Computed properties of Cs2CuScCl6 (P-3m1)

Cs2CuScCl6 was modelled from Cs2CuAlCl6 (P-3m1; itself made from CsCdBr3 by substitution) by replacing Al by Sc.

We optimised the atoms and lattice with plane-wave PBEsol in GPAW, keeping the symmetry. We then ran the hybrid PBE0 (VASP) and LDA (VASP) on the result. For comparison we relaxed it with the machine-learned potential PET-OMAD-S.

Computing times, on virtual CPUs of a shared server
Method | k-points | One run
PBEsol (GPAW) | 4×4×4 | 3.5 min on 2 CPUs
LDA (VASP) | 4×4×4 | not given
PBE0 (VASP) | 2×2×2 | not given
PET-OMAD-S | n/a | under 1 s on 1 CPU
One run is the wall time to compute the 10-atom cell from scratch, at fixed geometry with those k-points, plus any analysis of its bands, orbitals and charges, which differs between methods.

A machine-learned potential finds that this structure, once disturbed, distorts and gains at least 13 meV per atom.

Trigonal, P-3m1 (No. 164), with a = 7.218 Å, c = 5.946 Å
Sc 1b (0, 0, 1/2)
Cl 6i (0.1602, 0.3203, 0.255)
Cu 1a (0, 0, 0)
Cs 2d (2/3, 1/3, 0.244)

Property | Method and value
Band gap (eV) | PBEsol gives 1.74, PBE0 gives 4.36, LDA gives 1.75
Formation energy (eV/atom) | PBEsol gives −1.860, PET-OMAD-S gives −1.840
Volume per atom (Å³) | PBEsol gives 26.83, PET-OMAD-S gives 26.87
Bulk modulus (GPa) | PET-OMAD-S gives 17
Harmonic-mean electron mass (m_e) | LDA gives 1.484
Highest TO phonon at Γ (cm⁻¹) | PBEsol gives 303, PET-OMAD-S gives 301

In PBEsol the gap is direct; the valence edge is mainly Cu d; the conduction edge is mainly Sc d.

At 0 K, PBEsol finds it unstable, with imaginary vibration at the zone centre (down to 25i cm⁻¹).